Relaxed structures: PbTe

In PbTe, every Pb atom was replaced by Sr or Ba. Each began in the structure of PbTe, and the atoms and the lattice relaxed within its symmetry.

PbTe (Fm-3m), relaxed in TPSS (VASP):
{"group": "Fm-3m", "cell": {"a": 6.534}, "sites": [["Pb", "4b", 0, 0, 0.5], ["Te", "4a", 0, 0, 0]]}

SrTe (Fm-3m), relaxed in TPSS (VASP):
{"group": "Fm-3m", "cell": {"a": 6.717}, "sites": [["Sr", "4b", 0, 0, 0.5], ["Te", "4a", 0, 0, 0]]}

BaTe (Fm-3m), relaxed in TPSS (VASP):
{"group": "Fm-3m", "cell": {"a": 7.059}, "sites": [["Ba", "4b", 0, 0, 0.5], ["Te", "4a", 0, 0, 0]]}

BaTe (Fm-3m), held on the lattice of PbTe, relaxed in PBEsol (GPAW):
{"group": "Fm-3m", "cell": {"a": 6.428}, "sites": [["Ba", "4b", 0, 0, 0.5], ["Te", "4a", 0, 0, 0]]}

BaTe (Fm-3m), held on the lattice of PbTe, relaxed in PBE (VASP):
{"group": "Fm-3m", "cell": {"a": 6.56}, "sites": [["Ba", "4b", 0, 0, 0.5], ["Te", "4a", 0, 0, 0]]}

BaTe (Fm-3m), held on the lattice of PbTe, relaxed in TPSS (VASP):
{"group": "Fm-3m", "cell": {"a": 6.534}, "sites": [["Ba", "4b", 0, 0, 0.5], ["Te", "4a", 0, 0, 0]]}
